Relaxed structures: BiNbTe4

In BiNbTe4, every Bi atom was replaced by In, Sb or La. Each began in the structure of BiNbTe4, and the atoms and the lattice relaxed within its symmetry.

InNbTe4 (Imma), relaxed in PBEsol (GPAW):
{"group": "Imma", "cell": {"a": 7.044, "b": 8.689, "c": 11.809}, "sites": [["In", "4b", 0, 0, 0.5], ["Nb", "4c", 0.25, 0.25, 0.25], ["Te", "8h", 0, 0.0039, 0.2423], ["Te", "8i", 0.2235, 0.25, 0.0114]]}

SbNbTe4 (Imma), relaxed in PBEsol (GPAW):
{"group": "Imma", "cell": {"a": 7.428, "b": 8.442, "c": 11.78}, "sites": [["Nb", "4c", 0.25, 0.25, 0.25], ["Sb", "4b", 0, 0, 0.5], ["Te", "8h", 0, 0.002, 0.2493], ["Te", "8i", 0.2181, 0.25, 0.0151]]}

InNbTe4 (Imma), held on the lattice of BiNbTe4, relaxed in r2SCAN (VASP):
{"group": "Imma", "cell": {"a": 7.669, "b": 8.896, "c": 12.193}, "sites": [["In", "4b", 0, 0, 0.5], ["Nb", "4c", 0.25, 0.25, 0.25], ["Te", "8h", 0, 0.0186, 0.2429], ["Te", "8i", 0.2433, 0.25, 0.0171]]}

InNbTe4 (Imma), held on the lattice of BiNbTe4, relaxed in PBEsol (GPAW):
{"group": "Imma", "cell": {"a": 7.477, "b": 8.72, "c": 11.901}, "sites": [["In", "4b", 0, 0, 0.5], ["Nb", "4c", 0.25, 0.25, 0.25], ["Te", "8h", 0, 0.0136, 0.2406], ["Te", "8i", 0.2339, 0.25, 0.0143]]}
